Triclinic In4AlSb4As from first principles

This crystal was modelled from In4AlP5 (I-4; itself made from InP by substitution) by replacing P by Sb, then replacing 20% of the Sb by As in an ordered pattern.

VASP relaxed the cell in PBE, with PBE PAW potentials (Al, As, In_d, Sb), a 450 eV cutoff, Gaussian smearing of 0.02 eV. A copy was also relaxed with the machine-learned potential PET-OMat-S.

Computing times, on virtual CPUs of a shared server
Method | k-points | One run
PBE (VASP) | 5×5×5 | 4.8 min on 4 CPUs
PET-OMat-S | n/a | under 1 s on 1 CPU
One run is the wall time to compute the 10-atom cell from scratch, at fixed geometry with those k-points, plus any analysis of its bands, orbitals and charges, which differs between methods.

The crystal is triclinic (P1). Its primitive cell in POSCAR format:
In4AlSb4As
1.0
-5.1075 5.1115 3.2378
5.1096 -5.1003 3.2233
5.0931 5.0858 -3.2201
Al As Sb In
1 1 4 4
Direct
0.4943 0.4894 0.0152
0.4552 0.3583 0.2871
0.2469 0.7508 0.4961
0.0731 0.1662 0.7106
0.8302 0.5463 0.9057
0.6443 0.9283 0.1016
0.8778 0.6858 0.5899
0.7036 0.0998 0.8035
0.3058 0.9208 0.1974
0.1188 0.3042 0.393

Al has 1 As at 2.51 and 3 Sb at 2.71 Å.

Property | PBE | PET-OMat-S
Formation energy (eV/atom) | −0.156 | −0.145
Volume per atom (Å³) | 33.61 | 33.62
Bulk modulus (GPa) | n/a | 41

It has no band gap in PBE.

At 0 K, PET-OMat-S finds no imaginary vibration in a supercell of 80 atoms. Its PBE energy of mixing from In4AlSb5 and In4AlAs5 in the I-4 structure is +6 meV/atom.